Relaxed structures: NbZrS2Te2

Biaxial strain was applied to a sheet of NbZrS2Te2 in its plane. Positive strain is tensile. Only the atoms relaxed in the strained cells.

A sheet of NbZrS2Te2, relaxed in r2SCAN (VASP):
6
Lattice="3.6416 0 0 0 6.3835 0 0 0 16.9017" pbc="T T F"
Te 0 2.18 6.54
S 1.821 5.257 7.054
Zr 0 0 8.451
Nb 1.821 3.192 8.451
S 1.821 1.126 9.848
Te 0 4.203 10.362

A sheet of NbZrS2Te2, relaxed in PBEsol (VASP):
6
Lattice="3.5026 0 0 0 6.2536 0 0 0 16.9017" pbc="T T F"
Te 0 2.131 6.504
S 1.751 5.144 7.008
Zr 0 0 8.451
Nb 1.751 3.127 8.451
S 1.751 1.11 9.894
Te 0 4.122 10.398

A sheet of NbZrS2Te2, -2.4% biaxial strain in its plane, relaxed in r2SCAN (VASP):
6
Lattice="3.5543 0 0 0 6.23 0 0 0 16.9017" pbc="T T F"
Te 0 2.125 6.502
S 1.777 5.137 7.009
Zr 0 0 8.451
Nb 1.777 3.115 8.451
S 1.777 1.093 9.892
Te 0 4.105 10.4

A sheet of NbZrS2Te2, -2.4% biaxial strain in its plane, relaxed in PBEsol (VASP):
6
Lattice="3.4186 0 0 0 6.1036 0 0 0 16.9017" pbc="T T F"
Te 0 2.076 6.469
S 1.709 5.026 6.963
Zr 0 0 8.451
Nb 1.709 3.052 8.451
S 1.709 1.077 9.939
Te 0 4.028 10.433

A sheet of NbZrS2Te2, -1.2% biaxial strain in its plane, relaxed in r2SCAN (VASP):
6
Lattice="3.598 0 0 0 6.3066 0 0 0 16.9017" pbc="T T F"
Te 0 2.153 6.522
S 1.799 5.197 7.031
Zr 0 0 8.451
Nb 1.799 3.153 8.451
S 1.799 1.11 9.871
Te 0 4.154 10.38

A sheet of NbZrS2Te2, -1.2% biaxial strain in its plane, relaxed in PBEsol (VASP):
6
Lattice="3.4606 0 0 0 6.1786 0 0 0 16.9017" pbc="T T F"
Te 0 2.104 6.486
S 1.73 5.085 6.986
Zr 0 0 8.451
Nb 1.73 3.089 8.451
S 1.73 1.094 9.916
Te 0 4.075 10.416

A sheet of NbZrS2Te2, +1.2% biaxial strain in its plane, relaxed in r2SCAN (VASP):
6
Lattice="3.6854 0 0 0 6.4598 0 0 0 16.9017" pbc="T T F"
Te 0 2.208 6.557
S 1.843 5.318 7.077
Zr 0 0 8.451
Nb 1.843 3.23 8.451
S 1.843 1.142 9.824
Te 0 4.252 10.345

A sheet of NbZrS2Te2, +1.2% biaxial strain in its plane, relaxed in PBEsol (VASP):
6
Lattice="3.5447 0 0 0 6.3287 0 0 0 16.9017" pbc="T T F"
Te 0 2.158 6.523
S 1.772 5.203 7.03
Zr 0 0 8.451
Nb 1.772 3.164 8.451
S 1.772 1.126 9.872
Te 0 4.171 10.379

A sheet of NbZrS2Te2, +2.4% biaxial strain in its plane, relaxed in r2SCAN (VASP):
6
Lattice="3.7291 0 0 0 6.5364 0 0 0 16.9017" pbc="T T F"
Te 0 2.235 6.573
S 1.865 5.377 7.102
Zr 0 0 8.451
Nb 1.865 3.268 8.451
S 1.865 1.159 9.8
Te 0 4.301 10.328

A sheet of NbZrS2Te2, +2.4% biaxial strain in its plane, relaxed in PBEsol (VASP):
6
Lattice="3.5867 0 0 0 6.4037 0 0 0 16.9017" pbc="T T F"
Te 0 2.185 6.543
S 1.793 5.262 7.052
Zr 0 0 8.451
Nb 1.793 3.202 8.451
S 1.793 1.142 9.85
Te 0 4.219 10.358
